CaHfAu8Sb4 (C2/m)

This crystal was built from BaHfAu8Sb4 (C2/m; itself made from EuAg4Sb2 by substitution) by replacing Ba by Ca.

We optimised the atoms and lattice with plane-wave PBE in VASP, keeping the symmetry. For comparison we relaxed it with the machine-learned potential PET-OMAD-S.

Computing times, on virtual CPUs of a shared server
Method | k-points | One run
PBE (VASP) | 6×6×4 | 3.9 min on 8 CPUs
rSCAN (VASP) | 6×6×4 | 7.7 min on 12 CPUs
PET-OMAD-S | n/a | under 1 s on 1 CPU
One run is the wall time to compute the 14-atom cell from scratch, at fixed geometry with those k-points, plus any analysis of its bands, orbitals and charges, which differs between methods.

A machine-learned potential finds that this structure, once disturbed, distorts and gains at least 40 meV per atom. The density of states is a broadened average over interpolated bands, and can be 20% or more from the value at the Fermi level itself.

The crystal is monoclinic, C2/m (No. 12), with a = 14.707 Å, b = 5.401 Å, c = 7.800 Å, β = 95.5°. Its sites are Sb 4i (0.1363, 0, 0.821), 4i (0.3974, 0, 0.421); Ca 2b (0, 1/2, 0); Hf 2c (0, 0, 1/2); Au 4i (0.6721, 0, 0.266), 4i (0.2025, 0, 0.406), 4i (0.0617, 0, 0.159), 4i (0.3007, 0, 0.081).

At 0 K, PET-OMAD-S finds it unstable against strain.

Property | PBE | PET-OMAD-S
Formation energy (eV/atom) | −0.183 | −0.167
Volume per atom (Å³) | 22.03 | 20.56
Density of states within 0.4 eV of E_F (states/eV per atom) | 0.37 | n/a

It has no band gap in PBE.